Relaxed structures: Nb3Ru

A uniaxial stress strained Nb3Ru along [111]. Positive strain is tensile. The atoms and the rest of the lattice relaxed, so that the only stress is the imposed one.

Nb3Ru (Pm-3n), relaxed in r2SCAN+rVV10:
{"group": "Pm-3n", "cell": {"a": 5.128}, "sites": [["Nb", "6c", 0, 0.5, 0.25], ["Ru", "2a", 0, 0, 0]]}

Nb3Ru (Pm-3n), relaxed in HSE06:
{"group": "Pm-3n", "cell": {"a": 5.118}, "sites": [["Nb", "6c", 0, 0.5, 0.25], ["Ru", "2a", 0, 0, 0]]}

Nb3Ru (Pm-3n), -1% uniaxial strain along [111], relaxed in r2SCAN:
{"group": "R-3c", "cell": {"a": 7.299, "c": 8.816}, "sites": [["Nb", "18e", 0, 0.2494, 0.75], ["Ru", "6b", 0, 0, 0]]}

Nb3Ru (Pm-3n), -1% uniaxial strain along [111], relaxed in PBEsol:
{"group": "R-3c", "cell": {"a": 7.244, "c": 8.75}, "sites": [["Nb", "18e", 0, 0.2495, 0.75], ["Ru", "6b", 0, 0, 0]]}

Nb3Ru (Pm-3n), -1% uniaxial strain along [111], relaxed in r2SCAN+rVV10:
{"group": "R-3c", "cell": {"a": 7.28, "c": 8.794}, "sites": [["Nb", "18e", 0, 0.2494, 0.75], ["Ru", "6b", 0, 0, 0]]}

Nb3Ru (Pm-3n), -1% uniaxial strain along [111], relaxed in HSE06:
{"group": "R-3c", "cell": {"a": 7.269, "c": 8.776}, "sites": [["Nb", "18e", 0, 0.2493, 0.75], ["Ru", "6b", 0, 0, 0]]}

Nb3Ru (Pm-3n), -0.5% uniaxial strain along [111], relaxed in r2SCAN:
{"group": "R-3c", "cell": {"a": 7.285, "c": 8.86}, "sites": [["Nb", "18e", 0, 0.2497, 0.75], ["Ru", "6b", 0, 0, 0]]}

Nb3Ru (Pm-3n), -0.5% uniaxial strain along [111], relaxed in PBEsol:
{"group": "R-3c", "cell": {"a": 7.23, "c": 8.794}, "sites": [["Nb", "18e", 0, 0.2497, 0.75], ["Ru", "6b", 0, 0, 0]]}

Nb3Ru (Pm-3n), -0.5% uniaxial strain along [111], relaxed in r2SCAN+rVV10:
{"group": "R-3c", "cell": {"a": 7.266, "c": 8.838}, "sites": [["Nb", "18e", 0, 0.2497, 0.75], ["Ru", "6b", 0, 0, 0]]}

Nb3Ru (Pm-3n), -0.5% uniaxial strain along [111], relaxed in HSE06:
{"group": "R-3c", "cell": {"a": 7.253, "c": 8.82}, "sites": [["Nb", "18e", 0, 0.2497, 0.75], ["Ru", "6b", 0, 0, 0]]}

Nb3Ru (Pm-3n), +0.5% uniaxial strain along [111], relaxed in r2SCAN:
{"group": "R-3c", "cell": {"a": 7.257, "c": 8.95}, "sites": [["Nb", "18e", 0, 0.2503, 0.25], ["Ru", "6b", 0, 0, 0]]}

Nb3Ru (Pm-3n), +0.5% uniaxial strain along [111], relaxed in PBEsol:
{"group": "R-3c", "cell": {"a": 7.203, "c": 8.882}, "sites": [["Nb", "18e", 0, 0.2503, 0.25], ["Ru", "6b", 0, 0, 0]]}

Nb3Ru (Pm-3n), +0.5% uniaxial strain along [111], relaxed in r2SCAN+rVV10:
{"group": "R-3c", "cell": {"a": 7.239, "c": 8.927}, "sites": [["Nb", "18e", 0, 0.2503, 0.25], ["Ru", "6b", 0, 0, 0]]}

Nb3Ru (Pm-3n), +0.5% uniaxial strain along [111], relaxed in HSE06:
{"group": "R-3c", "cell": {"a": 7.223, "c": 8.909}, "sites": [["Nb", "18e", 0, 0.2503, 0.25], ["Ru", "6b", 0, 0, 0]]}

Nb3Ru (Pm-3n), +1% uniaxial strain along [111], relaxed in r2SCAN:
{"group": "R-3c", "cell": {"a": 7.244, "c": 8.994}, "sites": [["Nb", "18e", 0, 0.2506, 0.25], ["Ru", "6b", 0, 0, 0]]}

Nb3Ru (Pm-3n), +1% uniaxial strain along [111], relaxed in PBEsol:
{"group": "R-3c", "cell": {"a": 7.189, "c": 8.927}, "sites": [["Nb", "18e", 0, 0.2505, 0.25], ["Ru", "6b", 0, 0, 0]]}

Nb3Ru (Pm-3n), +1% uniaxial strain along [111], relaxed in r2SCAN+rVV10:
{"group": "R-3c", "cell": {"a": 7.226, "c": 8.971}, "sites": [["Nb", "18e", 0, 0.2506, 0.25], ["Ru", "6b", 0, 0, 0]]}

Nb3Ru (Pm-3n), +1% uniaxial strain along [111], relaxed in HSE06:
{"group": "R-3c", "cell": {"a": 7.209, "c": 8.953}, "sites": [["Nb", "18e", 0, 0.2506, 0.25], ["Ru", "6b", 0, 0, 0]]}

Nb3Ru (Pm-3n), +1% uniaxial strain along [111], other dimensions held, relaxed in r2SCAN:
{"group": "R-3c", "cell": {"a": 7.271, "c": 8.994}, "sites": [["Nb", "18e", 0, 0.2504, 0.25], ["Ru", "6b", 0, 0, 0]]}

Nb3Ru (Pm-3n), +1% uniaxial strain along [111], other dimensions held, relaxed in PBEsol:
{"group": "R-3c", "cell": {"a": 7.216, "c": 8.927}, "sites": [["Nb", "18e", 0, 0.2504, 0.25], ["Ru", "6b", 0, 0, 0]]}

Nb3Ru (Pm-3n), +1% uniaxial strain along [111], other dimensions held, relaxed in r2SCAN+rVV10:
{"group": "R-3c", "cell": {"a": 7.252, "c": 8.971}, "sites": [["Nb", "18e", 0, 0.2504, 0.25], ["Ru", "6b", 0, 0, 0]]}

Nb3Ru (Pm-3n), +1% uniaxial strain along [111], other dimensions held, relaxed in HSE06:
{"group": "R-3c", "cell": {"a": 7.238, "c": 8.953}, "sites": [["Nb", "18e", 0, 0.2505, 0.25], ["Ru", "6b", 0, 0, 0]]}
